Computed properties of In4GaP5 (R-3m)

In4GaP5 was built from In4GaAs5 (R-3m; itself made from InAs by substitution) by replacing As by P.

How was it computed?
VASP relaxed the cell in r2SCAN, with PBE PAW potentials (P, Ga_d, In_d), a 520 eV cutoff, Gaussian smearing of 0.1 eV. A copy was also relaxed with PBEsol (VASP) and the machine-learned potential MACE-MPA-0.

Computing times, on virtual CPUs of a shared Intel Xeon server
Method | k-points | One run
r2SCAN (VASP) | 9×9×9 | 3.5 min on 8 CPUs
PBEsol (VASP) | 9×9×9 | 1.9 min on 6 CPUs
HSE06 (VASP) | 5×5×5 | 73 min on 16 CPUs
MACE-MPA-0 | n/a | under 1 s on 1 CPU
One run is the wall time to compute the 10-atom cell from scratch, at fixed geometry with those k-points, plus any analysis of its bands, orbitals and charges, which differs between methods.

A machine-learned potential finds that this structure, once disturbed, distorts and gains at least 84 meV per atom. In a related crystal, the density of states at E_F still moved on a denser k-mesh. The formation energy's elemental references include orthorhombic P. The density of states is a broadened average over interpolated bands, and can be 20% or more from the value at the Fermi level itself.

Where are the atoms?
data_In4GaP5
_symmetry_space_group_name_H-M 'R-3m'
_symmetry_Int_Tables_number 166
_cell_length_a 3.83
_cell_length_b 3.83
_cell_length_c 47.075
_cell_angle_alpha 90
_cell_angle_beta 90
_cell_angle_gamma 120
loop_
_atom_site_label
_atom_site_fract_x
_atom_site_fract_y
_atom_site_fract_z
Ga1 0 0 0.5
P1 0 0 0.4015
P2 0 0 0.1961
P3 0 0 0
In1 0 0 0.1022
In2 0 0 0.2992

What does the calculation predict?
Property | Method and value
Formation energy (eV/atom) | r2SCAN gives −0.066, PBEsol gives −0.024, MACE-MPA-0 gives −0.002
Volume per atom (Å³) | r2SCAN gives 19.93, PBEsol gives 19.54, MACE-MPA-0 gives 20.20
Bulk modulus (GPa) | MACE-MPA-0 gives 83
Density of states at E_F (states/eV per atom) | r2SCAN gives 0.43, PBEsol gives 0.47

It has no band gap in r2SCAN, and the states at the Fermi level are mainly P p. The tight-binding model GFN1-xTB has no result, as it failed a test of convergence.

What is known of its stability?
At 0 K, MACE-MPA-0 finds no imaginary vibration in a supercell of 40 atoms.